Crystal record: ScCoNiB2 (I-4m2)

This crystal was modelled from YCoNiB2 (I-4m2) by replacing Y by Sc.

Structure relaxed by r2SCAN in our DFT code. Relaxed separately: the hybrid HSE06 (our DFT code).

Computing times, on virtual CPUs of a shared AMD EPYC server
Method | k-points | One run
r2SCAN (our DFT code) | 11×11×11 | 56 s on 1 CPU
r2SCAN+rVV10 (our DFT code) | 11×11×11 | 31 s on 1 CPU
TM (VASP) | 11×11×11 | not given
HSE06 (our DFT code) | 9×9×9 | 42 s on 4 CPUs
RPA@r2SCAN (VASP) | n/a | not given
One run is the wall time to compute the 5-atom cell from scratch, at fixed geometry with those k-points, plus any analysis of its bands, orbitals and charges, which differs between methods. The RPA's time for a cell covers about twenty starts of its program, on the primitive cell and several k-meshes, which count as one run.

The properties listed below are for a state with no moment on Co or Ni. The plasma energy is the unscreened one, from the bands' slopes on the Fermi surface, which was sampled on a fine grid of its own, and not on the k-mesh. It is not the plasmon's energy, which is shifted by transitions between bands. Among metals that have been measured, Drude fits to optical data mostly come within 10% of such values for simple and noble metals. They are up to about 40% lower for transition metals and their compounds, and lower still for strongly correlated ones. The mean over directions is a root mean square. The resistivity is only the part that phonons cause in a perfect, ordered crystal, by the Boltzmann equation with harmonic phonons and no thermal expansion. In tests, half of 74 compounds measured 1.1 to 2 times r2SCAN's value, or 1.2 to 2.1 times PBEsol's, in part from their defects. A quarter measured more, carbides often several times as much, and a few about a third less than was computed. The mean over directions is the inverse of the mean conductivity, and is near a polycrystal's value. HSE06 tends to make a metal's bands too wide and its moments too large, so a GGA is often nearer to measurement.

The crystal is tetragonal (I-4m2). Its primitive cell in extended XYZ format, in Å:
5
Lattice="0 -3.4324 0 -3.4324 0 0 1.7162 -1.7162 -4.2604" pbc="T T T"
B -1.716 -1.716 -0.967
B 0 -3.432 -3.293
Co 0 -1.716 -2.13
Ni -1.716 -3.432 -2.13
Sc 0 0 0

Formation energy (eV/atom): r2SCAN gives −0.610, HSE06 gives −0.500
Volume per atom (Å³): r2SCAN gives 10.04, HSE06 gives 9.97
Resistivity from phonons at 300 K (mean over directions), in μΩ cm: r2SCAN gives 9.7
Drude plasma energy (mean over directions), in eV: r2SCAN gives 5.26

It has no band gap in r2SCAN. It has none in HSE06 either.

At 0 K, r2SCAN finds no imaginary vibration in a supercell of 320 atoms. The RPA's numerical error is about 5 meV per atom in a crystal with a clear gap and 15 in one without, or at times three times that, so it doesn't resolve smaller differences. Its formation energies count from magnetic elements whose own energies can be 0.1 to 0.2 eV per atom off. In RPA@r2SCAN (VASP), at the r2SCAN geometry, this crystal's formation energy from the elements is −0.545 eV/atom.